Relaxed structures: Sn4S5Se3

One point defect at a time was put into Sn4S5Se3: S vacancy (site 5 of 5); Se-on-Sn antisite (site 3 of 4). The perfect cell has 24 atoms. Its lattice was held, and the atoms relaxed.

Sn4S5Se3 (Pm), relaxed in PBE+D3(BJ) (VASP):
{"group": "Pm", "cell": {"a": 6.451, "b": 3.732, "c": 11.858, "beta": 90.33}, "sites": [["S", "1a", 0.4992, 0, 0.0017], ["S", "1a", 0.8357, 0, 0.2502], ["S", "1b", 0.0013, 0.5, 0.4977], ["S", "1b", 0.6636, 0.5, 0.7556], ["S", "1b", 0.9997, 0.5, 0.0018], ["Se", "1a", 0.1627, 0, 0.741], ["Se", "1a", 0.505, 0, 0.5109], ["Se", "1b", 0.3328, 0.5, 0.2375], ["Sn", "1a", 0.1655, 0, 0.3749], ["Sn", "1a", 0.8299, 0, 0.8784], ["Sn", "1b", 0.3328, 0.5, 0.8777], ["Sn", "1b", 0.6719, 0.5, 0.3726]]}

Sn4S5Se3 (Pm), relaxed in PBE+D3 (CP2K):
{"group": "Pm", "cell": {"a": 6.535, "b": 3.783, "c": 12.026, "beta": 90.39}, "sites": [["S", "1a", 0.499, 0, 0.001], ["S", "1a", 0.8355, 0, 0.2507], ["S", "1b", 0.0021, 0.5, 0.4961], ["S", "1b", 0.6632, 0.5, 0.7571], ["S", "1b", 0.9996, 0.5, 0.0013], ["Se", "1a", 0.162, 0, 0.7432], ["Se", "1a", 0.5053, 0, 0.5087], ["Se", "1b", 0.3332, 0.5, 0.2387], ["Sn", "1a", 0.1661, 0, 0.3741], ["Sn", "1a", 0.8297, 0, 0.879], ["Sn", "1b", 0.3323, 0.5, 0.8779], ["Sn", "1b", 0.6719, 0.5, 0.3723]]}

A neutral S vacancy (site 5 of 5) in Sn4S5Se3 (Pm), 24-atom cell, relaxed in PBE+D3(BJ) (VASP):
23
Lattice="-6.4507 3.7324 -0.0179 6.4507 3.7324 0.0179 -0.0352 -3.7324 -11.8583" pbc="T T T"
S -3.256 -0.337 -11.793
S 0.312 1.686 -11.763
Se -2.183 1.836 -9.106
Se 4.271 1.792 -9.077
S 1.046 -0.049 -8.933
S 1.028 3.711 -8.925
Sn -1.089 -0.039 -7.48
Sn -4.362 1.832 -7.478
Sn 2.087 1.833 -7.482
Sn -1.093 3.703 -7.44
S -0.039 1.837 -6.006
S 6.414 1.855 -5.971
Se -3.292 3.704 -5.842
Se 3.189 3.693 -5.842
Se -1.078 0.019 -2.986
S -4.278 1.85 -2.977
Se -1.266 4.126 -3.037
S 2.172 1.929 -2.787
Sn -2.062 2.051 -1.699
Sn 0.911 3.745 -1.669
Sn -5.34 3.725 -1.427
Sn -2.217 5.785 -0.81
S -0.02 1.882 -0.02

A neutral S vacancy (site 5 of 5) in Sn4S5Se3 (Pm), 24-atom cell, relaxed in PBE+D3 (CP2K):
23
Lattice="-6.5351 3.7826 -0.0214 6.5351 3.7826 0.0214 -0.0416 -3.7826 -12.0258" pbc="T T T"
S -3.305 -0.355 -11.969
S 0.323 1.7 -11.938
Se 4.319 1.826 -9.187
Se -2.221 1.866 -9.212
S 1.051 -0.046 -9.048
S 1.036 3.765 -9.041
Sn -1.114 -0.035 -7.584
Sn -4.427 1.861 -7.586
Sn 2.108 1.862 -7.589
Sn -1.118 3.758 -7.552
S -0.048 1.868 -6.104
S 6.489 1.882 -6.066
Se 3.218 3.748 -5.945
Se -3.342 3.759 -5.95
Se -1.266 4.154 -3.073
Se -1.088 0.023 -3.002
S -4.33 1.876 -3.014
S 2.195 1.958 -2.808
Sn -2.09 2.078 -1.721
Sn 0.927 3.798 -1.693
Sn -5.41 3.776 -1.441
Sn -2.229 5.839 -0.851
S -0.02 1.909 -0.026

A neutral Se-on-Sn antisite (site 3 of 4) in Sn4S5Se3 (Pm), 24-atom cell, relaxed in PBE+D3(BJ) (VASP):
24
Lattice="-6.4507 3.7324 -0.0179 6.4507 3.7324 0.0179 -0.0352 -3.7324 -11.8583" pbc="T T T"
S -3.278 0 -11.852
S -0.054 -1.866 -11.846
S 3.172 0 -11.834
S -0.068 1.866 -11.835
Se -2.203 1.866 -9.003
Se 4.31 1.866 -9.012
S 1.065 -0.002 -8.892
S 1.065 3.735 -8.892
Sn 2.104 1.866 -7.466
Sn -1.033 -0.012 -7.409
Se -4.292 1.866 -7.416
Sn -1.033 3.744 -7.409
S 0.005 1.866 -5.957
S -6.461 1.866 -5.945
Se -3.273 3.69 -5.831
Se 3.178 3.775 -5.813
Se -1.084 0.001 -3.082
Se -1.084 3.732 -3.082
S -4.32 1.866 -2.909
S 2.141 1.866 -2.902
Sn -2.178 1.866 -1.461
Sn -5.382 3.732 -1.459
Sn -2.177 5.599 -1.463
Sn 1.069 3.733 -1.441

A neutral Se-on-Sn antisite (site 3 of 4) in Sn4S5Se3 (Pm), 24-atom cell, relaxed in PBE+D3 (CP2K):
24
Lattice="-6.5351 3.7826 -0.0214 6.5351 3.7826 0.0214 -0.0416 -3.7826 -12.0258" pbc="T T T"
S -0.06 -1.891 -12.017
S -3.327 -0.001 -12.028
S 3.209 0.001 -12.006
S -0.071 1.891 -12.007
Se -2.235 1.891 -9.121
Se 4.359 1.891 -9.127
S 1.076 -0.007 -9.006
S 1.076 3.79 -9.006
Sn 2.127 1.891 -7.575
Sn -1.059 -0.01 -7.524
Se -4.358 1.891 -7.532
Sn -1.059 3.793 -7.524
S -0.003 1.891 -6.062
S -0.011 -1.891 -6.04
Se -3.321 3.742 -5.943
Se 3.214 3.823 -5.922
Se -1.096 0 -3.097
Se -1.096 3.783 -3.097
S -4.374 1.891 -2.934
S 2.17 1.891 -2.922
Sn -2.203 1.891 -1.48
Sn -5.451 3.782 -1.476
Sn 1.084 3.783 -1.454
Sn -2.202 5.674 -1.479
